Crystal record: CrCo2 (Cmcm)

The starting structure is a calculated one from the Alexandria database (agm003203620).

We optimised the atoms and lattice with plane-wave r2SCAN in our DFT code, keeping the symmetry. For comparison we relaxed it with the hybrid HSE06 (our DFT code), PBEsol (our DFT code) and the machine-learned potential PET-OMat-S.

Computing times, on virtual CPUs of a shared AMD EPYC server
Method | k-points | One run
r2SCAN (our DFT code) | 15×10×15 | 2.5 min on 1 CPU
r2SCAN (VASP) | 15×10×15 | not given
PBEsol (our DFT code) | 15×10×15 | 62 s on 1 CPU
r2SCAN-L (VASP) | 15×10×15 | not given
r2SCAN+rVV10 (our DFT code) | 15×10×15 | 91 s on 1 CPU
HSE06 (our DFT code) | 12×8×12 | 69 s on 8 CPUs
PET-OMat-S | n/a | 1.1 s on 1 CPU
One run is the wall time to compute the 6-atom cell from scratch, at fixed geometry with those k-points, plus any analysis of its bands, orbitals and charges, which differs between methods.

The properties listed below are for a state with no moment on Co or Cr. HSE06 tends to make a metal's bands too wide and its moments too large, so a GGA is often nearer to measurement. The density of states is a broadened average over interpolated bands, and can be 20% or more from the value at the Fermi level itself. The k-mesh alone can make changes of about 3% in the density of states, so its trend here is hardly resolved. A review of the runs doubts the formation energy from r2SCAN (our DFT code), r2SCAN-L (VASP), r2SCAN+rVV10 (our DFT code) and HSE06 (our DFT code), as a missing or small moment may come from starting with too little spin, or none.

The crystal is orthorhombic, Cmcm (No. 63), with a = 2.458 Å, b = 12.782 Å, c = 3.931 Å. Its sites are Cr 4c (0, 0.1113, 3/4); Co 4c (0, 0.5559, 1/4), 4c (0, 0.2229, 1/4).

At 0 K, PBEsol finds no imaginary vibration at the zone centre. In r2SCAN it is unstable against its elements.

Formation energy (eV/atom): r2SCAN gives 0.298, HSE06 gives 1.040, PBEsol gives −0.023, PET-OMat-S gives 0.023
Volume per atom (Å³): r2SCAN gives 10.29, HSE06 gives 10.08, PBEsol gives 10.22, PET-OMat-S gives 10.63
Bulk modulus (GPa): PBEsol gives 294, PET-OMat-S gives 215
Density of states at E_F (states/eV per atom): r2SCAN gives 1.06, HSE06 gives 0.60, PBEsol gives 1.12
Shear modulus (GPa): PBEsol gives 156, PET-OMat-S gives 113
Debye temperature from elasticity (K): PBEsol gives 630, PET-OMat-S gives 540
Highest phonon at Γ (cm⁻¹): HSE06 gives 308, PBEsol gives 318, PET-OMat-S gives 290

It has no band gap in r2SCAN, and the states at the Fermi level are mainly Co d and Cr d. It has none in HSE06 either. The force field MEAM disagrees on the shear modulus, giving 51 GPa.